Relaxed structures: MgZnSe2

Films of MgZnSe2 with (11-20) faces were cut to different thicknesses. Each has the bulk's composition, and bare surfaces. The in-plane lattice was held at the bulk's, and all atoms relaxed.

The (11-20) surface of MgZnSe2 (P3m1), 6.2 Å film, relaxed in r2SCAN:
12
Lattice="6.7274 0 0 0 7.1063 0 0 0 17.1468" pbc="T T F"
Se 2.407 1.332 6.344
Se 5.934 5.814 6.445
Mg 3.484 6.237 6.793
Zn 0.192 0.806 6.986
Mg 3.19 2.347 8.573
Se 5.844 2.343 8.573
Se 2.39 4.79 8.573
Zn 6.59 4.779 8.573
Zn 0.192 0.806 10.161
Mg 3.484 6.237 10.353
Se 5.934 5.814 10.702
Se 2.407 1.332 10.803

The (11-20) surface of MgZnSe2 (P3m1), 8.3 Å film, relaxed in r2SCAN:
16
Lattice="6.7274 0 0 0 7.1063 0 0 0 19.2201" pbc="T T F"
Se 2.412 1.292 6.286
Se 5.948 5.838 6.472
Mg 3.522 6.264 6.93
Zn 0.236 0.8 7.079
Mg 3.248 2.371 8.419
Zn 6.639 4.741 8.519
Se 5.866 2.347 8.608
Se 2.404 4.771 8.636
Se 2.404 1.218 10.584
Se 5.866 5.9 10.612
Zn 6.639 1.187 10.701
Mg 3.248 5.924 10.801
Zn 0.236 4.353 12.141
Mg 3.522 2.711 12.29
Se 5.948 2.285 12.748
Se 2.412 4.846 12.934

The (11-20) surface of MgZnSe2 (P3m1), 10.4 Å film, relaxed in r2SCAN:
20
Lattice="6.7274 0 0 0 7.1063 0 0 0 21.2935" pbc="T T F"
Se 2.431 1.317 6.32
Se 5.969 5.843 6.499
Mg 3.531 6.265 6.87
Zn 0.254 0.807 7.091
Mg 3.263 2.353 8.488
Se 2.41 4.753 8.55
Se 5.88 2.357 8.62
Zn 6.65 4.748 8.564
Se 2.423 1.206 10.647
Zn 6.673 1.171 10.647
Mg 3.286 5.902 10.647
Se 5.888 5.9 10.647
Se 5.88 2.357 12.674
Zn 6.65 4.748 12.73
Se 2.41 4.753 12.744
Mg 3.263 2.353 12.806
Zn 0.254 0.807 14.203
Mg 3.531 6.265 14.423
Se 5.969 5.843 14.794
Se 2.431 1.317 14.974

The (11-20) surface of MgZnSe2 (P3m1), 10.4 Å film, relaxed in PBE:
20
Lattice="6.7885 0 0 0 7.1807 0 0 0 21.2935" pbc="T T F"
Se 2.462 1.33 6.276
Se 6.023 5.903 6.446
Mg 3.578 6.349 6.873
Zn 0.259 0.813 7.048
Mg 3.288 2.373 8.468
Se 2.432 4.797 8.529
Zn 6.703 4.803 8.537
Se 5.931 2.379 8.595
Se 2.446 1.213 10.647
Zn 6.729 1.184 10.647
Mg 3.306 5.957 10.647
Se 5.933 5.96 10.647
Se 5.931 2.379 12.699
Mg 3.288 2.373 12.825
Se 2.432 4.797 12.764
Zn 6.703 4.803 12.756
Zn 0.259 0.813 14.246
Mg 3.578 6.349 14.421
Se 6.023 5.903 14.848
Se 2.462 1.33 15.018
